Computed properties of HfZrTiN3 (P-6m2)

The starting structure is that of ZrN (P6_3/mmc), with 1/3 of the Zr replaced by Ti and 1/3 of the Zr replaced by Hf in one ordered arrangement.

Method
VASP relaxed the cell in PBE, with PBE PAW potentials (N, Ti_sv, Zr_sv, Hf_pv), a 520 eV cutoff, Gaussian smearing of 0.1 eV. A copy was also relaxed with the machine-learned potential PET-OMAD-S.

Computing times, on virtual CPUs of a shared server
Method | k-points | One run
PBE (VASP) | 12×12×2 | 3 min on 6 CPUs
PET-OMAD-S | n/a | under 1 s on 1 CPU
One run is the wall time to compute the 12-atom cell from scratch, at fixed geometry with those k-points, plus any analysis of its bands, orbitals and charges, which differs between methods.

The density of states is a broadened average over interpolated bands, and can be 20% or more from the value at the Fermi level itself. The k-mesh alone can make changes of about 3% in the density of states, so its trend here is hardly resolved.

Structure
The crystal is hexagonal (P-6m2). Its primitive cell in POSCAR format:
HfZrTiN3
1.0
-1.5521 2.6883 0
-1.5521 -2.6883 0
0 0 16.073
N Ti Zr Hf
6 2 2 2
Direct
0.6667 0.3333 0.5844
0.6667 0.3333 0.758
0.6667 0.3333 0.9158
0.6667 0.3333 0.0842
0.6667 0.3333 0.242
0.6667 0.3333 0.4156
0.3333 0.6667 0.8366
0.3333 0.6667 0.1634
0 0 0.6721
0 0 0.3279
0 0 0
0.3333 0.6667 0.5

Properties
Property | PBE | PET-OMAD-S
Formation energy (eV/atom) | −1.650 | −1.868
Volume per atom (Å³) | 11.18 | 10.81
Bulk modulus (GPa) | n/a | 243
Density of states within 0.4 eV of E_F (states/eV per atom) | 0.30 | n/a

It has no band gap in PBE, and the states at the Fermi level are mainly Ti d and Zr d.

Stability
At 0 K, PET-OMAD-S finds no imaginary vibration in a supercell of 48 atoms.